Relaxed structures: Zn2NCl

One point defect at a time was put into strained Zn2NCl: Zn vacancy (3-fold site); Cl vacancy; Cl interstitial. The perfect cell has 36 atoms. Its lattice was held, and the atoms relaxed.

Zn2NCl (P3m1), under +2% of biaxial strain in the (0001) plane (on the ordered crystal's own axes), relaxed in PBE+D3(BJ) (VASP):
{"group": "P3m1", "cell": {"a": 3.513, "c": 6.402}, "sites": [["Cl", "1b", "1/3", "2/3", 0.6321], ["N", "1c", "2/3", "1/3", 0.1205], ["Zn", "1b", "1/3", "2/3", 0.0824], ["Zn", "1c", "2/3", "1/3", 0.415]]}

A neutral Zn vacancy (3-fold site) in Zn2NCl (P3m1), under +2% of biaxial strain in the (0001) plane (on the ordered crystal's own axes), 36-atom cell, spin-polarized, relaxed in PBE+D3(BJ) (VASP):
{"group": "R3m", "cell": {"a": 10.538, "c": 19.206}, "sites": [["Cl", "3a", 0, 0, 0.3145], ["Cl", "3a", 0, 0, 0.6558], ["Cl", "3a", 0, 0, 0.9909], ["Cl", "18c", 0.0003, 0.333, 0.9886], ["N", "9b", 0.0744, 0.5372, 0.8176], ["N", "9b", 0.1101, 0.2202, 0.8193], ["N", "9b", 0.1106, 0.2212, 0.4856], ["Zn", "3a", 0, 0, 0.4735], ["Zn", "3a", 0, 0, 0.8052], ["Zn", "9b", 0.1086, 0.2173, 0.9182], ["Zn", "9b", 0.1104, 0.2207, 0.246], ["Zn", "9b", 0.1105, 0.5552, 0.2509], ["Zn", "18c", 0.0061, 0.3376, 0.4712]]}

A neutral Cl vacancy in Zn2NCl (P3m1), under +2% of biaxial strain in the (0001) plane (on the ordered crystal's own axes), 36-atom cell, spin-polarized, relaxed in PBE+D3(BJ) (VASP):
{"group": "R3m", "cell": {"a": 10.538, "c": 19.206}, "sites": [["Cl", "3a", 0, 0, 0.3224], ["Cl", "3a", 0, 0, 0.6534], ["Cl", "18c", 0.0015, 0.3288, 0.9867], ["N", "9b", 0.1103, 0.2205, 0.8171], ["N", "9b", 0.1106, 0.5553, 0.1524], ["N", "9b", 0.1111, 0.2222, 0.153], ["Zn", "3a", 0, 0, 0.1413], ["Zn", "3a", 0, 0, 0.4735], ["Zn", "3a", 0, 0, 0.7925], ["Zn", "9b", 0.0825, 0.165, 0.9149], ["Zn", "9b", 0.1041, 0.5521, 0.2512], ["Zn", "9b", 0.1084, 0.5542, 0.9188], ["Zn", "18c", 0.0006, 0.3359, 0.4726]]}

A neutral Cl interstitial in Zn2NCl (P3m1), under +2% of biaxial strain in the (0001) plane (on the ordered crystal's own axes), 36-atom cell, spin-polarized, relaxed in PBE+D3(BJ) (VASP):
37
Lattice="0 6.0838 6.4019 5.2688 3.0419 -6.4019 -5.2688 3.0419 -6.4019" pbc="T T T"
Cl -1.725 5.085 -10.262
Cl 1.756 5.123 -10.208
Cl 0.044 8.086 -10.207
N -0.033 4.014 -7.11
N 3.543 4.013 -7.111
N -3.514 4.057 -7.087
N -1.811 7.093 -7.109
N -0.023 10.19 -7.11
Zn 1.755 4.852 -6.879
Zn -1.768 5.065 -6.868
Zn -0.19 8.222 -6.876
N 1.754 7.1 -6.825
Zn 1.761 7.093 -4.891
Cl 1.756 4.579 -4.303
Cl -0.411 8.35 -4.296
Cl -0.031 2.044 -3.86
Cl -3.511 8.077 -3.861
Cl -1.801 5.044 -3.806
Zn 0.14 4.118 -2.589
Zn 3.372 4.12 -2.587
Cl 1.766 7.085 -2.57
Zn -1.634 7.187 -2.589
Zn -0.017 9.992 -2.589
Zn -3.51 4.056 -2.33
N 0.053 4.051 -0.708
N -1.736 7.148 -0.708
Zn 0.009 2.023 -0.467
Zn -1.567 5.181 -0.477
Zn -3.514 8.124 -0.467
Zn 1.755 5.11 -0.276
Zn 0.032 8.094 -0.278
Zn 3.478 8.094 -0.277
N 1.754 7.1 0.023
Cl -1.337 5.313 2.102
Zn -0.125 4.145 3.814
Zn -1.741 6.948 3.813
Zn 1.756 7.097 3.82
